Crystal record: TiSn2S2Te2Se2 (C2/m)

This crystal was built from TiSn2S2Se4 (C2/m; itself made from SnSe2 by substitution) by replacing 50% of the Se by Te in an ordered pattern.

The geometry is from r2SCAN+D3(BJ) (VASP, 450 eV cutoff) under symmetry constraints. Values from rev-vdW-DF2 (VASP) follow a separate relaxation.

Computing times, on virtual CPUs of a shared AMD EPYC server
Method | k-points | One run
r2SCAN+D3(BJ) (VASP) | 8×8×4 | not given
r2SCAN+D3(BJ) (GPAW) | 8×8×4 | 14 min on 8 CPUs
rev-vdW-DF2 (VASP) | 8×8×4 | not given
r2SCAN-L (VASP) | 8×8×4 | not given
HSE06+D3(BJ) (VASP) | 5×5×2 | not given
One run is the wall time to compute the 9-atom cell from scratch, at fixed geometry with those k-points, plus any analysis of its bands, orbitals and charges, which differs between methods.

The formation energy's elemental references include the S8 molecule. The density of states is a broadened average over interpolated bands, and can be 20% or more from the value at the Fermi level itself.

The crystal is monoclinic (C2/m). Its primitive cell in extended XYZ format, in Å:
9
Lattice="0 -3.7015 0 -7.1186 1.8508 0.0343 2.722 0 -9.0875" pbc="T T T"
S -3.222 -1.851 -3.373
S -1.174 0 -5.68
Ti 0 -1.851 0
Te 0.731 -1.851 -2.69
Te -5.127 0 -6.363
Se -2.619 -1.851 -8.699
Se -1.778 0 -0.354
Sn -1.49 0 -3.049
Sn -2.906 -1.851 -6.005

Its r2SCAN+D3(BJ) energy of mixing from TiSn2S2Se4 and TiSn2S2Te4 in the C2/m structure is +10 meV/atom.

Property | r2SCAN+D3(BJ) | rev-vdW-DF2
Formation energy (eV/atom) | −0.586 | −0.506
Volume per atom (Å³) | 26.57 | 26.04
Density of states within 0.4 eV of E_F (states/eV per atom) | 0.27 | 0.40

It has no band gap in r2SCAN+D3(BJ).